Computed properties of Ni5Co6 (C2/m)

Ni5Co6 was modelled from Ni5Cu6 (C2/m) by replacing Cu by Co.

How was it computed?
PBEsol: plane-wave DFT (our DFT code), gave the structure
HSE06: hybrid DFT (our DFT code), at the PBEsol geometry
MACE-MPA-0: machine-learned potential, relaxed for itself
r2SCAN: meta-GGA DFT (VASP), at the PBEsol geometry

Computing times, on virtual CPUs of a shared AMD EPYC server
Method | k-points | One run
PBEsol (our DFT code) | 10×6×10 | 81 s on 4 CPUs
r2SCAN (VASP) | 10×6×10 | not given
HSE06 (our DFT code) | 10×6×10 | 5.8 min on 16 CPUs
MACE-MPA-0 | n/a | under 1 s on 1 CPU
PBEsol+DMFT (w2dynamics) | 10×6×10 | not given
One run is the wall time to compute the 11-atom cell from scratch, at fixed geometry with those k-points, plus any analysis of its bands, orbitals and charges, which differs between methods. DMFT's k-points and times are for primitive cells, which can have fewer atoms, and one run covers its bands and all the iterations of its loop.

HSE06 tends to make a metal's bands too wide and its moments too large, so a GGA is often nearer to measurement. The density of states is a broadened average over interpolated bands, and can be 20% or more from the value at the Fermi level itself. The spins were started parallel, and another order may lie lower.

Where are the atoms?
Monoclinic, C2/m (No. 12), with a = 12.485 Å, b = 3.459 Å, c = 5.498 Å, β = 105.6°
Ni 2a (0, 0, 0), 4i (0.2723, 0, 0.361), 4i (0.6353, 0, 0.180)
Co 4i (0.0902, 0, 0.459), 4i (0.8177, 0, 0.092), 4i (0.4545, 0, 0.275)

What does the calculation predict?
Property | Method and value
Formation energy (eV/atom) | PBEsol gives 0.000, MACE-MPA-0 gives −0.002
Spin moment per atom (μB) | PBEsol gives 1.18, HSE06 gives 1.41, r2SCAN gives 1.31
Volume per atom (Å³) | PBEsol gives 10.39, MACE-MPA-0 gives 10.94
Bulk modulus (GPa) | MACE-MPA-0 gives 221
Density of states within 0.4 eV of E_F (states/eV per atom) | PBEsol gives 1.13, HSE06 gives 0.34, r2SCAN gives 0.93

It has no band gap in PBEsol, and the states at the Fermi level are mainly Co d and Ni d. It has none in HSE06 either. Dynamical mean-field theory (PBEsol+DMFT in w2dynamics; U = 7.3 eV and J = 0.88 eV on Co d; U = 8.5 eV and J = 0.93 eV on Ni d) describes the paramagnet at 600 K. Such results depend on U and J. The paramagnet is a Fermi liquid. It has a mass enhancement of 2.3 and unscreened d moments of up to 1.0 μB.

What is known of its stability?
At 0 K, MACE-MPA-0 finds no imaginary vibration in a supercell of 22 atoms.